Relaxed structures: BaSrMn2O6

In BaSrMn2O6, the spins of the Mn atoms were started parallel, alternating in sign from one plane of Mn to the next, or absent. The atoms, the lattice and the sizes of the moments relaxed in each state.

BaSrMn2O6 (P-6m2), spins ferromagnetic, unstable to distortion according to a learned potential, relaxed in r2SCAN (VASP):
{"group": "P-6m2", "cell": {"a": 5.588, "c": 4.86}, "sites": [["Ba", "1c", "1/3", "2/3", 0], ["Mn", "2i", "2/3", "1/3", 0.2499], ["O", "3j", 0.3639, 0.182, 0], ["O", "3k", 0.5158, 0.0316, 0.5], ["Sr", "1b", 0, 0, 0.5]]}

BaSrMn2O6 (P-6m2), spins ferromagnetic, unstable to distortion according to a learned potential, relaxed in PBEsol (VASP):
{"group": "P-6m2", "cell": {"a": 5.528, "c": 4.835}, "sites": [["Ba", "1c", "1/3", "2/3", 0], ["Mn", "2i", "2/3", "1/3", 0.2498], ["O", "3j", 0.3601, 0.18, 0], ["O", "3k", 0.5139, 0.0277, 0.5], ["Sr", "1b", 0, 0, 0.5]]}

BaSrMn2O6 (started in P-6m2), spins alternating (0001) planes, relaxed in r2SCAN (VASP):
{"group": "P3m1", "cell": {"a": 5.611, "c": 4.819}, "sites": [["Ba", "1c", "2/3", "1/3", 0.9655], ["Mn", "1a", 0, 0, 0.2613], ["Mn", "1a", 0, 0, 0.761], ["O", "3d", 0.1512, 0.3023, 0.0147], ["O", "3d", 0.3012, 0.1506, 0.5117], ["Sr", "1b", "1/3", "2/3", 0.4329]]}

BaSrMn2O6 (started in P-6m2), spins alternating (0001) planes, relaxed in PBE (Quantum ESPRESSO):
{"group": "P3m1", "cell": {"a": 5.677, "c": 4.848}, "sites": [["Ba", "1b", "1/3", "2/3", 0.9549], ["Mn", "1c", "2/3", "1/3", 0.2646], ["Mn", "1c", "2/3", "1/3", 0.7635], ["O", "3d", 0.3656, 0.1828, 0.0187], ["O", "3d", 0.5168, 0.0336, 0.5151], ["Sr", "1a", 0, 0, 0.4157]]}

BaSrMn2O6 (started in P-6m2), spins alternating (0001) planes, relaxed in PBEsol (VASP):
{"group": "P3m1", "cell": {"a": 5.553, "c": 4.752}, "sites": [["Ba", "1b", "1/3", "2/3", 0.0319], ["Mn", "1c", "2/3", "1/3", 0.2397], ["Mn", "1c", "2/3", "1/3", 0.7397], ["O", "3d", 0.3601, 0.1801, 0.9865], ["O", "3d", 0.5139, 0.0278, 0.4891], ["Sr", "1a", 0, 0, 0.5619]]}

BaSrMn2O6 (P-6m2), no spin, relaxed in r2SCAN (VASP):
{"group": "P-6m2", "cell": {"a": 5.554, "c": 4.71}, "sites": [["Ba", "1c", "1/3", "2/3", 0], ["Mn", "2i", "2/3", "1/3", 0.2387], ["O", "3j", 0.3564, 0.1782, 0], ["O", "3k", 0.5188, 0.0377, 0.5], ["Sr", "1b", 0, 0, 0.5]]}

BaSrMn2O6 (P-6m2), no spin, relaxed in PBEsol (VASP):
{"group": "P-6m2", "cell": {"a": 5.494, "c": 4.709}, "sites": [["Ba", "1c", "1/3", "2/3", 0], ["Mn", "2i", "2/3", "1/3", 0.239], ["O", "3j", 0.3535, 0.1767, 0], ["O", "3k", 0.5172, 0.0344, 0.5], ["Sr", "1b", 0, 0, 0.5]]}
